Relaxed structures: Y5Si3C

In Y5Si3C, every C atom was replaced by H, B or Ge. Each began in the structure of Y5Si3C, and the atoms and the lattice relaxed within its symmetry.

Y5Si3H (P63/mcm), relaxed in PBE:
{"group": "P6_3/mcm", "cell": {"a": 8.464, "c": 6.258}, "sites": [["H", "2b", 0, 0, 0], ["Si", "6g", 0, 0.3887, 0.25], ["Y", "4d", "1/3", "2/3", 0], ["Y", "6g", 0, 0.2504, 0.75]]}
